Relaxed structures: BaTiAs2O8

In BaTiAs2O8, every Ba atom was replaced by Ca or Pb. Each began in the structure of BaTiAs2O8, and the atoms and the lattice relaxed within its symmetry.

BaTiAs2O8 (P-3), relaxed in PBEsol (GPAW):
{"group": "P-3", "cell": {"a": 5.12, "c": 7.595}, "sites": [["As", "2d", "1/3", "2/3", 0.2748], ["Ba", "1a", 0, 0, 0], ["O", "2d", "1/3", "2/3", 0.0533], ["O", "6g", 0.0471, 0.322, 0.3444], ["Ti", "1b", 0, 0, 0.5]]}

BaTiAs2O8 (P-3), relaxed in optB86b-vdW (VASP):
{"group": "P-3", "cell": {"a": 5.095, "c": 7.592}, "sites": [["As", "2d", "1/3", "2/3", 0.2746], ["Ba", "1a", 0, 0, 0], ["O", "2d", "1/3", "2/3", 0.0521], ["O", "6g", 0.0379, 0.3221, 0.344], ["Ti", "1b", 0, 0, 0.5]]}

CaTiAs2O8 (P-3), unstable to distortion according to a learned potential, relaxed in optB86b-vdW (VASP):
{"group": "P-3", "cell": {"a": 5.252, "c": 6.644}, "sites": [["As", "2d", "1/3", "2/3", 0.2315], ["Ca", "1a", 0, 0, 0], ["O", "2d", "1/3", "2/3", 0.9793], ["O", "6g", 0.0826, 0.3196, 0.3162], ["Ti", "1b", 0, 0, 0.5]]}

CaTiAs2O8 (P-3), unstable to distortion according to a learned potential, relaxed in r2SCAN (VASP):
{"group": "P-3", "cell": {"a": 5.357, "c": 6.496}, "sites": [["As", "2d", "1/3", "2/3", 0.223], ["Ca", "1a", 0, 0, 0], ["O", "2d", "1/3", "2/3", 0.9682], ["O", "6g", 0.1515, 0.3229, 0.3123], ["Ti", "1b", 0, 0, 0.5]]}

PbTiAs2O8 (P-3), unstable to distortion according to a learned potential, relaxed in optB86b-vdW (VASP):
{"group": "P-3", "cell": {"a": 5.066, "c": 7.208}, "sites": [["As", "2d", "1/3", "2/3", 0.2583], ["O", "2d", "1/3", "2/3", 0.0239], ["O", "6g", 0.0373, 0.3218, 0.3346], ["Pb", "1a", 0, 0, 0], ["Ti", "1b", 0, 0, 0.5]]}

PbTiAs2O8 (P-3), unstable to distortion according to a learned potential, relaxed in r2SCAN (VASP):
{"group": "P-3", "cell": {"a": 5.087, "c": 7.26}, "sites": [["As", "2d", "1/3", "2/3", 0.2609], ["O", "2d", "1/3", "2/3", 0.0309], ["O", "6g", 0.0504, 0.3245, 0.3365], ["Pb", "1a", 0, 0, 0], ["Ti", "1b", 0, 0, 0.5]]}

PbTiAs2O8 (P-3), held on the lattice of BaTiAs2O8, relaxed in PBEsol (GPAW):
{"group": "P-3", "cell": {"a": 5.12, "c": 7.595}, "sites": [["As", "2d", "1/3", "2/3", 0.27], ["O", "2d", "1/3", "2/3", 0.0473], ["O", "6g", 0.0501, 0.3214, 0.3415], ["Pb", "1a", 0, 0, 0], ["Ti", "1b", 0, 0, 0.5]]}

PbTiAs2O8 (P-3), held on the lattice of BaTiAs2O8, relaxed in optB86b-vdW (VASP):
{"group": "P-3", "cell": {"a": 5.094, "c": 7.593}, "sites": [["As", "2d", "1/3", "2/3", 0.2695], ["O", "2d", "1/3", "2/3", 0.0459], ["O", "6g", 0.0408, 0.3214, 0.341], ["Pb", "1a", 0, 0, 0], ["Ti", "1b", 0, 0, 0.5]]}

PbTiAs2O8 (P-3), held on the lattice of BaTiAs2O8, relaxed in r2SCAN (VASP):
{"group": "P-3", "cell": {"a": 5.108, "c": 7.652}, "sites": [["As", "2d", "1/3", "2/3", 0.2726], ["O", "2d", "1/3", "2/3", 0.0535], ["O", "6g", 0.0528, 0.3243, 0.3434], ["Pb", "1a", 0, 0, 0], ["Ti", "1b", 0, 0, 0.5]]}
